Relaxed structures from a DFT study of Nb on Mg's site in MgO (Fm-3m)

They can include metastable forms and reference structures, such as a clean host or a free molecule. Learned potentials proposed many of the starting structures, and made any amorphous part.

A periodic cell (Mg38NbO39, charge -3, atomic moments summing to 1.5 μB), relaxed in DD-RSH-CAM:
78
Lattice="-6.306 4.204 6.306 -6.306 -6.306 4.204 6.306 4.204 6.306" pbc="T T T"
O -2.108 -2.105 2.099
Mg -2.106 0 2.082
O 0.012 -0.003 2.242
Mg -4.227 -4.232 4.199
O -4.187 -2.08 4.198
Mg -2.105 -2.102 4.193
Mg -4.197 0.006 4.205
O -2.104 -0.001 4.212
Mg 0.002 0 4.226
O -4.197 2.098 4.199
Mg -2.099 2.098 4.202
O 0 2.111 4.205
Mg 2.099 2.098 4.203
Mg -6.303 -4.206 6.282
O -4.193 -4.202 6.305
O -6.304 -2.095 6.312
Mg -4.199 -2.112 6.292
O -2.108 -2.104 6.288
Mg -6.305 -0.047 6.31
O -4.188 -0.024 6.301
Mg -2.106 -0.002 6.309
O 0 0.005 6.297
O -6.309 1.891 6.307
Mg -4.229 2.128 6.304
O -2.077 2.083 6.302
Mg 0.002 2.09 6.304
O 2.08 2.084 6.302
O -3.992 4.205 6.313
Mg -2.051 4.202 6.303
O 0.001 4.202 6.302
O -8.383 -2.107 8.39
Mg -6.303 -2.109 8.395
O -4.226 -2.107 8.385
Mg -2.112 -2.106 8.411
Mg -8.405 -0.004 8.403
O -6.305 -0.02 8.423
Mg -4.204 -0.002 8.402
O -2.108 0.001 8.401
Mg 0.002 -0.001 8.418
Mg -6.306 2.099 8.389
O -4.197 2.098 8.406
Mg -2.1 2.1 8.404
O 0.001 2.118 8.383
Mg 2.101 2.103 8.404
Mg -4.192 4.204 8.397
O -2.078 4.205 8.422
Mg -0.001 4.207 8.412
O 2.08 4.205 8.417
Mg -4.253 -2.103 10.504
O -2.312 -2.107 10.495
Nb -0.004 -2.102 10.504
O -8.384 0.014 10.505
Mg -6.306 0.008 10.503
O -4.226 0.014 10.505
Mg -2.075 -0.029 10.504
O 0.005 0.206 10.5
O -6.304 2.093 10.51
Mg -4.197 2.1 10.498
O -2.115 2.122 10.505
Mg 0.001 2.145 10.497
O -4.195 4.202 10.519
Mg -2.105 4.21 10.514
O 0.001 4.193 10.495
O -2.11 6.301 10.503
Mg 0 6.305 10.525
Mg -8.402 0 12.605
O -6.303 -0.013 12.602
Mg -4.204 0 12.605
O -2.106 0 12.609
Mg -6.306 2.097 12.581
O -4.199 2.099 12.595
Mg -2.107 2.093 12.601
Mg -4.199 4.2 12.615
O -2.117 4.179 12.609
Mg -2.077 6.33 12.609
O -6.316 2.102 14.565
Mg -4.198 2.098 14.725
O -4.196 4.203 14.709
